Relaxed structures: Ba2Al3GaO8

In Ba2Al3GaO8, every Ga atom was replaced by Sc, Fe or In. Each began in the structure of Ba2Al3GaO8, and the atoms and the lattice relaxed within its symmetry.

Ba2Al3GaO8 (P3), relaxed in OFR2 (VASP):
{"group": "P3", "cell": {"a": 5.204, "c": 8.927}, "sites": [["Al", "1b", "1/3", "2/3", 0.4484], ["Al", "1c", "2/3", "1/3", 0.5541], ["Al", "1c", "2/3", "1/3", 0.9448], ["Ba", "1a", 0, 0, 0.2505], ["Ba", "1a", 0, 0, 0.7476], ["Ga", "1b", "1/3", "2/3", 0.0486], ["O", "1b", "1/3", "2/3", 0.2532], ["O", "1c", "2/3", "1/3", 0.7498], ["O", "3d", 0.0002, 0.3493, 0.5019], ["O", "3d", 0.3396, 0.3281, 0.9991]]}

Ba2ScAl3O8 (P3), unstable to distortion according to a learned potential, relaxed in PBEsol (our DFT code):
{"group": "P3", "cell": {"a": 5.291, "c": 8.98}, "sites": [["Al", "1b", "1/3", "2/3", 0.4528], ["Al", "1c", "2/3", "1/3", 0.5538], ["Al", "1c", "2/3", "1/3", 0.9415], ["Ba", "1a", 0, 0, 0.2553], ["Ba", "1a", 0, 0, 0.7507], ["O", "1b", "1/3", "2/3", 0.2578], ["O", "1c", "2/3", "1/3", 0.7477], ["O", "3d", 0.3367, 0.3078, 0.9963], ["O", "3d", 0.3557, 0.0004, 0.5022], ["Sc", "1b", "1/3", "2/3", 0.045]]}

Ba2ScAl3O8 (P3), unstable to distortion according to a learned potential, relaxed in r2SCAN (our DFT code):
{"group": "P3", "cell": {"a": 5.313, "c": 9.025}, "sites": [["Al", "1b", "1/3", "2/3", 0.4527], ["Al", "1c", "2/3", "1/3", 0.5547], ["Al", "1c", "2/3", "1/3", 0.9401], ["Ba", "1a", 0, 0, 0.2559], ["Ba", "1a", 0, 0, 0.7501], ["O", "1b", "1/3", "2/3", 0.2589], ["O", "1c", "2/3", "1/3", 0.7475], ["O", "3d", 0.3411, 0.3114, 0.9954], ["O", "3d", 0.362, 0.0003, 0.5027], ["Sc", "1b", "1/3", "2/3", 0.0458]]}

Ba2ScAl3O8 (P3), unstable to distortion according to a learned potential, relaxed in OFR2 (VASP):
{"group": "P3", "cell": {"a": 5.287, "c": 8.983}, "sites": [["Al", "1b", "1/3", "2/3", 0.4532], ["Al", "1c", "2/3", "1/3", 0.5541], ["Al", "1c", "2/3", "1/3", 0.9416], ["Ba", "1a", 0, 0, 0.2552], ["Ba", "1a", 0, 0, 0.7499], ["O", "1b", "1/3", "2/3", 0.2581], ["O", "1c", "2/3", "1/3", 0.7478], ["O", "3d", 0.3357, 0.3061, 0.9961], ["O", "3d", 0.3553, 0.0004, 0.5024], ["Sc", "1b", "1/3", "2/3", 0.0446]]}

Ba2Al3FeO8 (P3), spin-polarized, unstable to distortion according to a learned potential, relaxed in PBEsol (our DFT code):
{"group": "P3", "cell": {"a": 5.227, "c": 8.912}, "sites": [["Al", "1b", "1/3", "2/3", 0.4507], ["Al", "1c", "2/3", "1/3", 0.5537], ["Al", "1c", "2/3", "1/3", 0.9446], ["Ba", "1a", 0, 0, 0.2466], ["Ba", "1a", 0, 0, 0.7485], ["Fe", "1b", "1/3", "2/3", 0.0479], ["O", "1b", "1/3", "2/3", 0.2539], ["O", "1c", "2/3", "1/3", 0.7496], ["O", "3d", 0.3385, 0.3231, 0.9996], ["O", "3d", 0.3508, 0, 0.5019]]}

Ba2Al3FeO8 (P3), spin-polarized, unstable to distortion according to a learned potential, relaxed in r2SCAN (our DFT code):
{"group": "P3", "cell": {"a": 5.251, "c": 8.954}, "sites": [["Al", "1b", "1/3", "2/3", 0.4503], ["Al", "1c", "2/3", "1/3", 0.5545], ["Al", "1c", "2/3", "1/3", 0.9431], ["Ba", "1a", 0, 0, 0.2484], ["Ba", "1a", 0, 0, 0.7485], ["Fe", "1b", "1/3", "2/3", 0.0489], ["O", "1b", "1/3", "2/3", 0.2549], ["O", "1c", "2/3", "1/3", 0.7493], ["O", "3d", 0.3439, 0.3276, 0.9986], ["O", "3d", 0.3572, 0.0001, 0.5021]]}

Ba2Al3FeO8 (P3), spin-polarized, unstable to distortion according to a learned potential, relaxed in OFR2 (VASP):
{"group": "P3", "cell": {"a": 5.223, "c": 8.913}, "sites": [["Al", "1b", "1/3", "2/3", 0.451], ["Al", "1c", "2/3", "1/3", 0.5538], ["Al", "1c", "2/3", "1/3", 0.9445], ["Ba", "1a", 0, 0, 0.2472], ["Ba", "1a", 0, 0, 0.7484], ["Fe", "1b", "1/3", "2/3", 0.0477], ["O", "1b", "1/3", "2/3", 0.2542], ["O", "1c", "2/3", "1/3", 0.7496], ["O", "3d", 0.3377, 0.3217, 0.9993], ["O", "3d", 0.3504, 0.0001, 0.5019]]}

Ba2Al3InO8 (P3), unstable to distortion according to a learned potential, relaxed in PBEsol (our DFT code):
{"group": "P3", "cell": {"a": 5.304, "c": 9.025}, "sites": [["Al", "1b", "1/3", "2/3", 0.4532], ["Al", "1c", "2/3", "1/3", 0.5545], ["Al", "1c", "2/3", "1/3", 0.9403], ["Ba", "1a", 0, 0, 0.2553], ["Ba", "1a", 0, 0, 0.7457], ["In", "1b", "1/3", "2/3", 0.0375], ["O", "1b", "1/3", "2/3", 0.2607], ["O", "1c", "2/3", "1/3", 0.7479], ["O", "3d", 0.0003, 0.3567, 0.5048], ["O", "3d", 0.3311, 0.2895, 0.9969]]}

Ba2Al3InO8 (P3), unstable to distortion according to a learned potential, relaxed in OFR2 (VASP):
{"group": "P3", "cell": {"a": 5.299, "c": 9.023}, "sites": [["Al", "1b", "1/3", "2/3", 0.4533], ["Al", "1c", "2/3", "1/3", 0.5547], ["Al", "1c", "2/3", "1/3", 0.9404], ["Ba", "1a", 0, 0, 0.2554], ["Ba", "1a", 0, 0, 0.7452], ["In", "1b", "1/3", "2/3", 0.0368], ["O", "1b", "1/3", "2/3", 0.2606], ["O", "1c", "2/3", "1/3", 0.748], ["O", "3d", 0.0002, 0.3563, 0.5049], ["O", "3d", 0.3302, 0.2877, 0.997]]}

Ba2Al3InO8 (P3), held on the lattice of Ba2Al3GaO8, relaxed in HSE06 (our DFT code):
{"group": "P3", "cell": {"a": 5.237, "c": 8.945}, "sites": [["Al", "1b", "1/3", "2/3", 0.453], ["Al", "1c", "2/3", "1/3", 0.5545], ["Al", "1c", "2/3", "1/3", 0.9401], ["Ba", "1a", 0, 0, 0.2561], ["Ba", "1a", 0, 0, 0.7454], ["In", "1b", "1/3", "2/3", 0.0374], ["O", "1b", "1/3", "2/3", 0.2608], ["O", "1c", "2/3", "1/3", 0.7478], ["O", "3d", 0.0002, 0.3558, 0.5047], ["O", "3d", 0.3313, 0.289, 0.9969]]}

Ba2Al3InO8 (P3), held on the lattice of Ba2Al3GaO8, relaxed in PBEsol (our DFT code):
{"group": "P3", "cell": {"a": 5.21, "c": 8.93}, "sites": [["Al", "1b", "1/3", "2/3", 0.453], ["Al", "1c", "2/3", "1/3", 0.5536], ["Al", "1c", "2/3", "1/3", 0.9413], ["Ba", "1a", 0, 0, 0.2559], ["Ba", "1a", 0, 0, 0.7449], ["In", "1b", "1/3", "2/3", 0.0355], ["O", "1b", "1/3", "2/3", 0.2599], ["O", "1c", "2/3", "1/3", 0.7479], ["O", "3d", 0.0003, 0.3488, 0.5045], ["O", "3d", 0.3253, 0.2816, 0.9982]]}

Ba2Al3InO8 (P3), held on the lattice of Ba2Al3GaO8, relaxed in r2SCAN (our DFT code):
{"group": "P3", "cell": {"a": 5.23, "c": 8.953}, "sites": [["Al", "1b", "1/3", "2/3", 0.4528], ["Al", "1c", "2/3", "1/3", 0.5544], ["Al", "1c", "2/3", "1/3", 0.9404], ["Ba", "1a", 0, 0, 0.2561], ["Ba", "1a", 0, 0, 0.7449], ["In", "1b", "1/3", "2/3", 0.0365], ["O", "1b", "1/3", "2/3", 0.2605], ["O", "1c", "2/3", "1/3", 0.7479], ["O", "3d", 0.0003, 0.3549, 0.5047], ["O", "3d", 0.3298, 0.286, 0.9975]]}

Ba2Al3InO8 (P3), held on the lattice of Ba2Al3GaO8, relaxed in OFR2 (VASP):
{"group": "P3", "cell": {"a": 5.203, "c": 8.927}, "sites": [["Al", "1b", "1/3", "2/3", 0.453], ["Al", "1c", "2/3", "1/3", 0.5538], ["Al", "1c", "2/3", "1/3", 0.9416], ["Ba", "1a", 0, 0, 0.256], ["Ba", "1a", 0, 0, 0.7445], ["In", "1b", "1/3", "2/3", 0.0347], ["O", "1b", "1/3", "2/3", 0.2597], ["O", "1c", "2/3", "1/3", 0.7481], ["O", "3d", 0.0003, 0.3482, 0.5046], ["O", "3d", 0.3242, 0.2797, 0.9983]]}
